Computed properties of ZrTi3Ge4Si4 (C2)

The starting structure is that of TiSi2 (Fddd), with 1/4 of the Ti replaced by Zr and 1/2 of the Si replaced by Ge in one ordered arrangement.

r2SCAN: meta-GGA DFT (VASP), gave the structure
PBEsol: plane-wave DFT (Quantum ESPRESSO), relaxed for itself
PET-MAD-S 1.6: machine-learned potential, relaxed for itself

Computing times, on virtual CPUs of a shared server
Method | k-points | One run
r2SCAN (VASP) | 7×7×4 | not given
r2SCAN (GPAW) | 7×7×4 | 4.7 min on 8 CPUs
PBEsol (Quantum ESPRESSO) | 7×7×4 | not given
r2SCAN+rVV10 (VASP) | 7×7×4 | not given
PET-MAD-S 1.6 | n/a | under 1 s on 1 CPU
One run is the wall time to compute the 12-atom cell from scratch, at fixed geometry with those k-points, plus any analysis of its bands, orbitals and charges, which differs between methods.

The density of states is a broadened average over interpolated bands, and can be 20% or more from the value at the Fermi level itself. The k-mesh alone can make changes of about 3% in the density of states, so its trend here is hardly resolved.

data_ZrTi3Ge4Si4
_symmetry_space_group_name_H-M 'C2'
_symmetry_Int_Tables_number 5
_cell_length_a 8.539
_cell_length_b 4.994
_cell_length_c 8.758
_cell_angle_alpha 90
_cell_angle_beta 90.06
_cell_angle_gamma 90
loop_
_atom_site_label
_atom_site_fract_x
_atom_site_fract_y
_atom_site_fract_z
Si1 0.4109 0.2377 0.249
Si2 0.3377 0.0048 0.4967
Ti1 0.2515 0.2507 0.7479
Ti2 0 0.5045 0
Ge1 0.0869 0.2607 0.2474
Ge2 0.3356 0.4943 0.0037
Zr1 0 0.9989 0.5

At 0 K, PET-MAD-S 1.6 finds no imaginary vibration in a supercell of 48 atoms.

Method | Formation energy (eV/atom) | Volume per atom (Å³) | Bulk modulus (GPa) | Density of states within 0.4 eV of E_F (states/eV per atom)
r2SCAN | −0.440 | 15.56 | n/a | 0.34
PBEsol | −0.578 | 15.24 | n/a | 0.36
PET-MAD-S 1.6 | −0.449 | 15.56 | 115 | n/a

It has no band gap in r2SCAN, and the states at the Fermi level are mainly Ti d.